Relaxed structures: CuNCO

Biaxial strain was applied to CuNCO in the (001) plane. Positive strain is tensile. The atoms and the rest of the lattice relaxed, so that the only stress is the imposed one.

CuNCO (P21/m), relaxed in HSE06+D3 (VASP):
{"group": "P2_1/m", "cell": {"a": 3.514, "b": 5.683, "c": 5.83, "beta": 93.08}, "sites": [["C", "2e", 0.2509, 0.75, 0.3931], ["Cu", "2a", 0, 0, 0], ["N", "2e", 0.1232, 0.75, 0.1974], ["O", "2e", 0.3758, 0.75, 0.5849]]}

CuNCO (P21/m), -1.5% biaxial strain in the (001) plane, relaxed in HSE06+D3 (VASP):
{"group": "P2_1/m", "cell": {"a": 3.461, "b": 5.6, "c": 5.929, "beta": 93.19}, "sites": [["C", "2e", 0.2459, 0.75, 0.3921], ["Cu", "2a", 0, 0, 0], ["N", "2e", 0.1222, 0.75, 0.1984], ["O", "2e", 0.3671, 0.75, 0.5818]]}

CuNCO (P21/m), -1.5% biaxial strain in the (001) plane, relaxed in rev-vdW-DF2 (VASP) (doubtful: it relaxed to a cell whose proportions differ from the given one's by over 8%):
{"group": "P2_1/m", "cell": {"a": 3.279, "b": 5.451, "c": 6.096, "beta": 92.03}, "sites": [["C", "2e", 0.2375, 0.75, 0.39], ["Cu", "2a", 0, 0, 0], ["N", "2e", 0.1128, 0.75, 0.1999], ["O", "2e", 0.3602, 0.75, 0.5762]]}

CuNCO (P21/m), -1.5% biaxial strain in the (001) plane, relaxed in r2SCAN+D3(BJ) (VASP):
{"group": "P2_1/m", "cell": {"a": 3.23, "b": 5.379, "c": 5.835, "beta": 90.37}, "sites": [["C", "2e", 0.2552, 0.75, 0.5995], ["Cu", "2a", 0, 0, 0], ["N", "2e", 0.134, 0.75, 0.7946], ["O", "2e", 0.3778, 0.75, 0.4084]]}

CuNCO (P21/m), -0.75% biaxial strain in the (001) plane, relaxed in HSE06+D3 (VASP):
{"group": "P2_1/m", "cell": {"a": 3.487, "b": 5.643, "c": 5.877, "beta": 93.19}, "sites": [["C", "2e", 0.2487, 0.75, 0.3929], ["Cu", "2a", 0, 0, 0], ["N", "2e", 0.1224, 0.75, 0.1981], ["O", "2e", 0.3723, 0.75, 0.5837]]}

CuNCO (P21/m), -0.75% biaxial strain in the (001) plane, relaxed in rev-vdW-DF2 (VASP) (doubtful: it relaxed to a cell whose proportions differ from the given one's by over 8%):
{"group": "P2_1/m", "cell": {"a": 3.304, "b": 5.492, "c": 6.028, "beta": 91.87}, "sites": [["C", "2e", 0.2436, 0.75, 0.3911], ["Cu", "2a", 0, 0, 0], ["N", "2e", 0.1154, 0.75, 0.1998], ["O", "2e", 0.3699, 0.75, 0.5783]]}

CuNCO (P21/m), -0.75% biaxial strain in the (001) plane, relaxed in r2SCAN+D3(BJ) (VASP):
{"group": "P2_1/m", "cell": {"a": 3.255, "b": 5.42, "c": 5.764, "beta": 90.59}, "sites": [["C", "2e", 0.2597, 0.75, 0.5981], ["Cu", "2a", 0, 0, 0], ["N", "2e", 0.1356, 0.75, 0.7947], ["O", "2e", 0.385, 0.75, 0.4056]]}

CuNCO (P21/m), +0.75% biaxial strain in the (001) plane, relaxed in HSE06+D3 (VASP):
{"group": "P2_1/m", "cell": {"a": 3.54, "b": 5.728, "c": 5.78, "beta": 93.32}, "sites": [["C", "2e", 0.2544, 0.75, 0.3939], ["Cu", "2a", 0, 0, 0], ["N", "2e", 0.1227, 0.75, 0.1971], ["O", "2e", 0.3828, 0.75, 0.5867]]}

CuNCO (P21/m), +0.75% biaxial strain in the (001) plane, relaxed in rev-vdW-DF2 (VASP) (doubtful: it relaxed to a cell whose proportions differ from the given one's by over 8%):
{"group": "P2_1/m", "cell": {"a": 3.354, "b": 5.575, "c": 5.917, "beta": 91.67}, "sites": [["C", "2e", 0.2509, 0.75, 0.3922], ["Cu", "2a", 0, 0, 0], ["N", "2e", 0.1175, 0.75, 0.1989], ["O", "2e", 0.382, 0.75, 0.5814]]}

CuNCO (P21/m), +0.75% biaxial strain in the (001) plane, relaxed in r2SCAN+D3(BJ) (VASP):
{"group": "P2_1/m", "cell": {"a": 3.304, "b": 5.502, "c": 5.67, "beta": 90.51}, "sites": [["C", "2e", 0.2649, 0.75, 0.5969], ["Cu", "2a", 0, 0, 0], ["N", "2e", 0.1355, 0.75, 0.7953], ["O", "2e", 0.3946, 0.75, 0.4024]]}

CuNCO (P21/m), +1.5% biaxial strain in the (001) plane, relaxed in HSE06+D3 (VASP):
{"group": "P2_1/m", "cell": {"a": 3.565, "b": 5.771, "c": 5.746, "beta": 93.42}, "sites": [["C", "2e", 0.2553, 0.75, 0.3937], ["Cu", "2a", 0, 0, 0], ["N", "2e", 0.1223, 0.75, 0.1961], ["O", "2e", 0.3849, 0.75, 0.5874]]}

CuNCO (P21/m), +1.5% biaxial strain in the (001) plane, relaxed in rev-vdW-DF2 (VASP):
{"group": "P2_1/m", "cell": {"a": 3.378, "b": 5.617, "c": 5.85, "beta": 91.65}, "sites": [["C", "2e", 0.2564, 0.75, 0.3934], ["Cu", "2a", 0, 0, 0], ["N", "2e", 0.1196, 0.75, 0.1988], ["O", "2e", 0.3908, 0.75, 0.5839]]}

CuNCO (P21/m), +1.5% biaxial strain in the (001) plane, relaxed in r2SCAN+D3(BJ) (VASP):
{"group": "P2_1/m", "cell": {"a": 3.328, "b": 5.543, "c": 5.63, "beta": 90.44}, "sites": [["C", "2e", 0.2668, 0.75, 0.5966], ["Cu", "2a", 0, 0, 0], ["N", "2e", 0.1352, 0.75, 0.7959], ["O", "2e", 0.3983, 0.75, 0.4013]]}

CuNCO (P21/m), +1.5% biaxial strain in the (001) plane, other dimensions held, relaxed in HSE06+D3 (VASP):
{"group": "P2_1/m", "cell": {"a": 3.566, "b": 5.771, "c": 5.827, "beta": 93.2}, "sites": [["C", "2e", 0.2502, 0.75, 0.3889], ["Cu", "2a", 0, 0, 0], ["N", "2e", 0.1208, 0.75, 0.1934], ["O", "2e", 0.3763, 0.75, 0.5802]]}

CuNCO (P21/m), +1.5% biaxial strain in the (001) plane, other dimensions held, relaxed in rev-vdW-DF2 (VASP) (doubtful: it relaxed to a cell whose proportions differ from the given one's by over 8%):
{"group": "P2_1/m", "cell": {"a": 3.379, "b": 5.617, "c": 5.969, "beta": 91.8}, "sites": [["C", "2e", 0.2463, 0.75, 0.388], ["Cu", "2a", 0, 0, 0], ["N", "2e", 0.1158, 0.75, 0.1957], ["O", "2e", 0.3744, 0.75, 0.5761]]}

CuNCO (P21/m), +1.5% biaxial strain in the (001) plane, other dimensions held, relaxed in r2SCAN+D3(BJ) (VASP):
{"group": "P2_1/m", "cell": {"a": 3.329, "b": 5.543, "c": 5.713, "beta": 90.52}, "sites": [["C", "2e", 0.2617, 0.75, 0.6013], ["Cu", "2a", 0, 0, 0], ["N", "2e", 0.1336, 0.75, 0.7986], ["O", "2e", 0.3897, 0.75, 0.4083]]}
